Relaxed structures: Ca2Al3Si4

One point defect at a time was put into Ca2Al3Si4: Al vacancy (7-fold site); Al-on-Ca antisite (18-fold site); Si interstitial. The perfect cell has 36 atoms. Its lattice was held, and the atoms relaxed.

Ca2Al3Si4 (P21), relaxed in r2SCAN:
{"group": "P2_1", "cell": {"a": 5.755, "b": 7.871, "c": 7.948, "beta": 111.22}, "sites": [["Al", "2a", 0.0693, 0.4032, 0.1388], ["Al", "2a", 0.2553, 0.439, 0.5105], ["Al", "2a", 0.4458, 0.4588, 0.8915], ["Ca", "2a", 0.1388, 0.9978, 0.2775], ["Ca", "2a", 0.3527, 0.8129, 0.7051], ["Si", "2a", 0.0962, 0.1686, 0.6226], ["Si", "2a", 0.208, 0.1849, 0.9493], ["Si", "2a", 0.2591, 0.6847, 0.0508], ["Si", "2a", 0.4734, 0.6687, 0.3774]]}

Ca2Al3Si4 (P21), relaxed in r2SCAN+D4:
{"group": "P2_1", "cell": {"a": 5.726, "b": 7.842, "c": 7.917, "beta": 111.2}, "sites": [["Al", "2a", 0.0701, 0.4048, 0.14], ["Al", "2a", 0.2556, 0.4379, 0.5111], ["Al", "2a", 0.4459, 0.4589, 0.8919], ["Ca", "2a", 0.1389, 0.998, 0.2776], ["Ca", "2a", 0.3522, 0.8121, 0.7043], ["Si", "2a", 0.0956, 0.1676, 0.6232], ["Si", "2a", 0.2084, 0.1859, 0.9505], ["Si", "2a", 0.258, 0.6858, 0.0495], ["Si", "2a", 0.4722, 0.6677, 0.3767]]}

A neutral Al vacancy (7-fold site) in Ca2Al3Si4 (P21), 36-atom cell, relaxed in r2SCAN:
35
Lattice="2.8773 -7.4093 0 5.7546 0 7.8707 -5.7546 0 7.8707" pbc="T T T"
Si -1.273 -0.407 2.531
Si 1.247 -0.396 2.538
Si 1.656 -2.83 2.604
Ca 2.875 -5.374 4.026
Al -0.03 -6.608 4.254
Al -0.006 -3.81 4.419
Al 0.026 -1.061 4.78
Ca -2.864 -2.159 5.362
Ca 2.883 -2.185 5.39
Si -1.587 -7.02 6.429
Si 1.539 -7.032 6.443
Si 7.342 -7.008 6.432
Si 4.247 -7.015 6.463
Si -1.266 -4.624 6.546
Si 4.543 -4.585 6.541
Si 1.226 -4.611 6.557
Ca 0.014 -2.051 7.897
Ca 5.754 -1.976 7.933
Al -2.904 -0.82 8.214
Al 2.92 -0.808 8.207
Al -2.886 -3.566 8.285
Al 2.894 -3.609 8.34
Al 2.863 -6.334 8.628
Ca -0.073 -5.294 9.317
Ca 5.801 -5.262 9.3
Si -1.315 -0.389 10.344
Si 1.298 -0.393 10.337
Si -1.649 -2.845 10.467
Si 1.625 -2.818 10.471
Si 4.109 -2.811 10.481
Ca 2.869 -5.337 11.791
Al 0.017 -6.618 12.134
Al 0.003 -3.803 12.274
Al -0.008 -1.041 12.565
Si 1.27 -4.605 14.406

A neutral Al vacancy (7-fold site) in Ca2Al3Si4 (P21), 36-atom cell, relaxed in PBEsol:
35
Lattice="2.8288 -7.375 0 5.6576 0 7.8884 -5.6576 0 7.8884" pbc="T T T"
Si -1.245 -0.368 2.472
Si 1.234 -0.359 2.479
Si 1.605 -2.794 2.638
Ca 2.831 -5.345 4.03
Al -0.018 -6.604 4.258
Al -0.001 -3.821 4.446
Al 0.011 -1.098 4.712
Ca -2.828 -2.177 5.403
Ca 2.832 -2.193 5.428
Si 1.521 -7.02 6.423
Si 4.143 -7.009 6.426
Si -1.567 -6.997 6.452
Si 7.225 -6.984 6.455
Si -1.26 -4.602 6.578
Si 1.235 -4.589 6.593
Si 4.428 -4.575 6.583
Ca 0.005 -2.037 7.916
Ca 5.654 -1.986 7.948
Al -2.847 -0.813 8.227
Al 2.848 -0.777 8.214
Al -2.835 -3.578 8.355
Al 2.839 -3.557 8.385
Al 2.83 -6.262 8.612
Ca -0.068 -5.243 9.348
Ca 5.719 -5.209 9.344
Si -1.277 -0.364 10.343
Si 1.279 -0.368 10.343
Si -1.59 -2.811 10.521
Si 1.573 -2.799 10.52
Si 4.068 -2.785 10.527
Ca 2.825 -5.316 11.825
Al 0.02 -6.611 12.151
Al 0.001 -3.813 12.328
Al -0.012 -1.066 12.573
Si 1.258 -4.587 14.46

A neutral Al vacancy (7-fold site) in Ca2Al3Si4 (P21), 36-atom cell, relaxed in r2SCAN+D4:
35
Lattice="2.8628 -7.3813 0 5.7255 0 7.8418 -5.7255 0 7.8418" pbc="T T T"
Si -1.267 -0.395 2.509
Si 1.241 -0.383 2.516
Si 1.642 -2.815 2.599
Ca 2.86 -5.35 4.004
Al -0.029 -6.584 4.239
Al -0.005 -3.796 4.407
Al 0.025 -1.061 4.749
Ca -2.851 -2.156 5.347
Ca 2.869 -2.179 5.373
Si -1.578 -6.998 6.41
Si 1.53 -7.013 6.412
Si 4.226 -6.997 6.432
Si 7.305 -6.986 6.412
Si -1.263 -4.608 6.525
Si 1.226 -4.594 6.537
Si 4.512 -4.572 6.521
Ca 0.014 -2.044 7.864
Ca 5.725 -1.978 7.899
Al -2.889 -0.82 8.187
Al 2.905 -0.805 8.178
Al -2.87 -3.561 8.265
Al 2.878 -3.594 8.315
Al 2.849 -6.305 8.59
Ca -0.073 -5.269 9.284
Ca 5.773 -5.239 9.268
Si -1.309 -0.38 10.304
Si 1.291 -0.385 10.297
Si -1.636 -2.83 10.434
Si 1.612 -2.805 10.437
Si 4.094 -2.797 10.446
Ca 2.854 -5.315 11.746
Al 0.015 -6.592 12.089
Al 0.003 -3.79 12.234
Al -0.007 -1.039 12.517
Si 1.266 -4.59 14.356

A neutral Al-on-Ca antisite (18-fold site) in Ca2Al3Si4 (P21), 36-atom cell, relaxed in r2SCAN:
36
Lattice="2.8773 -7.4093 0 5.7546 0 7.8707 -5.7546 0 7.8707" pbc="T T T"
Al 2.893 -6.434 0.704
Si -1.306 -0.478 2.476
Si 1.316 -0.496 2.462
Si 1.657 -2.947 2.586
Al 2.906 -5.396 3.31
Al 5.404 -6.493 4.315
Al 0.426 -6.392 4.338
Al 0 -3.615 4.447
Al 0.015 -0.649 4.731
Ca 2.842 -2.229 5.314
Ca -2.844 -2.076 5.307
Si -1.476 -7.017 6.421
Si 7.191 -7.042 6.433
Si -1.248 -4.589 6.539
Si 1.22 -4.593 6.516
Si 4.513 -4.618 6.511
Si 1.523 -6.98 6.617
Si 4.261 -6.996 6.62
Ca 5.75 -2.12 7.841
Ca -0.005 -2.058 7.892
Al 2.892 -0.907 8.248
Al -2.905 -0.846 8.224
Al 2.875 -3.698 8.318
Al -2.884 -3.623 8.297
Al 2.864 -6.43 8.829
Ca 5.782 -5.298 9.327
Ca -0.026 -5.24 9.351
Si 4.11 -2.891 10.417
Si 1.652 -2.818 10.443
Si -1.67 -2.853 10.465
Si -1.422 -0.395 10.456
Si 1.403 -0.397 10.471
Ca 2.891 -5.391 11.899
Al -0.028 -3.743 12.292
Al -0.025 -1.007 12.624
Si 1.245 -4.617 14.403

A neutral Al-on-Ca antisite (18-fold site) in Ca2Al3Si4 (P21), 36-atom cell, relaxed in PBEsol:
36
Lattice="2.8288 -7.375 0 5.6576 0 7.8884 -5.6576 0 7.8884" pbc="T T T"
Al 2.839 -6.333 0.733
Si 1.3 -0.439 2.447
Si -1.3 -0.426 2.463
Si 1.605 -2.876 2.596
Al 2.855 -5.286 3.568
Al 5.417 -6.527 4.305
Al 0.285 -6.435 4.326
Al 0.002 -3.654 4.461
Al 0.012 -0.801 4.694
Ca 2.799 -2.245 5.348
Ca -2.808 -2.12 5.358
Si -1.51 -7.005 6.407
Si 7.129 -7.02 6.421
Si 1.25 -4.593 6.526
Si 4.39 -4.607 6.528
Si 1.531 -6.978 6.56
Si 4.152 -6.988 6.563
Si -1.231 -4.582 6.567
Ca -0.002 -2.052 7.926
Ca 5.647 -2.088 7.87
Al 2.833 -0.855 8.239
Al -2.847 -0.809 8.221
Al -2.833 -3.582 8.339
Al 2.823 -3.639 8.358
Al 2.834 -6.35 8.792
Ca -0.026 -5.199 9.39
Ca 5.692 -5.227 9.374
Si -1.366 -0.373 10.436
Si -1.608 -2.82 10.502
Si 1.591 -2.801 10.495
Si 4.061 -2.845 10.465
Si 1.387 -0.369 10.469
Ca 2.841 -5.373 11.921
Al -0.026 -3.786 12.323
Al -0.027 -1.072 12.593
Si 1.227 -4.596 14.452

A neutral Al-on-Ca antisite (18-fold site) in Ca2Al3Si4 (P21), 36-atom cell, relaxed in r2SCAN+D4:
36
Lattice="2.8628 -7.3813 0 5.7255 0 7.8418 -5.7255 0 7.8418" pbc="T T T"
Al 2.879 -6.4 0.703
Si -1.301 -0.465 2.468
Si 1.31 -0.483 2.452
Si 1.645 -2.928 2.576
Al 2.894 -5.364 3.317
Al 5.391 -6.474 4.299
Al 0.405 -6.372 4.322
Al 0 -3.603 4.432
Al 0.015 -0.66 4.713
Ca 2.828 -2.223 5.296
Ca -2.83 -2.077 5.292
Si -1.467 -6.997 6.392
Si 7.154 -7.022 6.408
Si -1.243 -4.574 6.515
Si 1.223 -4.578 6.49
Si 4.481 -4.603 6.484
Si 1.512 -6.96 6.588
Si 4.245 -6.976 6.593
Ca 5.72 -2.109 7.809
Ca -0.005 -2.053 7.858
Al 2.876 -0.906 8.223
Al -2.89 -0.844 8.197
Al 2.86 -3.682 8.291
Al -2.87 -3.609 8.269
Al 2.852 -6.401 8.787
Ca 5.753 -5.273 9.292
Ca -0.026 -5.218 9.315
Si 4.093 -2.874 10.381
Si -1.657 -2.839 10.426
Si 1.638 -2.805 10.408
Si -1.413 -0.386 10.416
Si 1.397 -0.388 10.435
Ca 2.876 -5.368 11.849
Al -0.029 -3.737 12.246
Al -0.026 -1.012 12.575
Si 1.24 -4.601 14.35

A neutral Si interstitial in Ca2Al3Si4 (P21), 36-atom cell, relaxed in r2SCAN:
37
Lattice="2.8773 -7.4093 0 5.7546 0 7.8707 -5.7546 0 7.8707" pbc="T T T"
Si 1.315 -0.338 2.289
Si -1.173 -0.237 2.256
Si 1.496 -2.737 2.744
Ca 2.819 -5.38 3.92
Al -0.075 -6.785 4.224
Al 5.671 -6.772 4.195
Al 0.072 -1.172 4.481
Al 0.032 -3.907 4.608
Ca 2.892 -2.308 5.539
Ca -2.867 -2.365 5.616
Si 1.6 -7.198 6.2
Si -1.613 -7.151 6.285
Si 4.154 -7.17 6.271
Si -1.264 -4.727 6.675
Si 1.24 -4.72 6.684
Si 4.428 -4.739 6.768
Ca 5.781 -2.06 7.841
Ca 0 -2.045 7.902
Al -2.84 -0.753 8.136
Al 2.881 -0.647 8.175
Al 2.713 -6.166 8.293
Al -2.954 -6.27 8.367
Al -2.872 -3.578 8.55
Al 2.848 -3.472 8.636
Ca -0.124 -5.322 9.38
Ca 5.765 -5.097 9.47
Si 3.933 -7.306 10.025
Si -1.344 -0.314 10.233
Si 1.045 -3.159 10.591
Si -1.472 -2.776 10.631
Si 4.546 -2.75 10.617
Si 2.538 -1.495 10.827
Ca 2.805 -5.33 11.852
Al 0.104 -1.235 12.319
Al -0.145 -4.04 12.536
Si 1.603 -7.205 14.06
Si 1.225 -4.782 14.576

A neutral Si interstitial in Ca2Al3Si4 (P21), 36-atom cell, relaxed in PBEsol:
37
Lattice="2.8288 -7.375 0 5.6576 0 7.8884 -5.6576 0 7.8884" pbc="T T T"
Si -1.161 -0.214 2.247
Si 1.298 -0.336 2.292
Si 1.488 -2.73 2.756
Ca 2.779 -5.368 3.945
Al 5.587 -6.756 4.199
Al -0.046 -6.72 4.234
Al 0.043 -1.177 4.492
Al 0.034 -3.908 4.624
Ca 2.832 -2.302 5.551
Ca -2.821 -2.362 5.655
Si 1.564 -7.154 6.225
Si -1.588 -7.131 6.274
Si 4.079 -7.128 6.278
Si -1.263 -4.71 6.697
Si 1.238 -4.689 6.712
Si 4.33 -4.705 6.781
Ca -0.011 -2.036 7.917
Ca 5.67 -2.047 7.862
Al -2.81 -0.728 8.144
Al 2.822 -0.635 8.182
Al 2.67 -6.138 8.344
Al -2.877 -6.232 8.379
Al -2.835 -3.54 8.555
Al 2.805 -3.441 8.645
Ca -0.123 -5.284 9.409
Ca 5.675 -5.078 9.468
Si 3.896 -7.308 10.054
Si -1.335 -0.312 10.239
Si 1.032 -3.131 10.593
Si 4.489 -2.778 10.619
Si -1.484 -2.762 10.652
Si 2.544 -1.496 10.934
Ca 2.769 -5.318 11.873
Al 0.076 -1.238 12.339
Al -0.138 -4.031 12.556
Si 1.562 -7.171 14.093
Si 1.22 -4.751 14.608

A neutral Si interstitial in Ca2Al3Si4 (P21), 36-atom cell, relaxed in r2SCAN+D4:
37
Lattice="2.8628 -7.3813 0 5.7255 0 7.8418 -5.7255 0 7.8418" pbc="T T T"
Si -1.166 -0.231 2.249
Si 1.312 -0.335 2.28
Si 1.493 -2.729 2.735
Ca 2.806 -5.358 3.908
Al -0.073 -6.755 4.204
Al 5.642 -6.744 4.182
Al 0.073 -1.167 4.467
Al 0.034 -3.894 4.593
Ca 2.876 -2.3 5.519
Ca -2.853 -2.358 5.591
Si 1.588 -7.173 6.176
Si -1.601 -7.13 6.257
Si 4.134 -7.144 6.253
Si -1.263 -4.709 6.652
Si 1.24 -4.699 6.664
Si 4.397 -4.719 6.748
Ca 5.751 -2.057 7.809
Ca 0 -2.039 7.872
Al -2.827 -0.75 8.102
Al 2.869 -0.646 8.145
Al -2.934 -6.249 8.334
Al 2.692 -6.148 8.267
Al -2.859 -3.564 8.514
Al 2.835 -3.459 8.605
Ca -0.127 -5.298 9.346
Ca 5.739 -5.079 9.432
Si 3.913 -7.277 9.993
Si -1.345 -0.309 10.194
Si 1.039 -3.148 10.552
Si -1.473 -2.766 10.593
Si 4.528 -2.747 10.576
Si 2.532 -1.49 10.783
Ca 2.792 -5.307 11.809
Al 0.103 -1.227 12.268
Al -0.146 -4.018 12.495
Si 1.593 -7.182 14.008
Si 1.224 -4.762 14.524
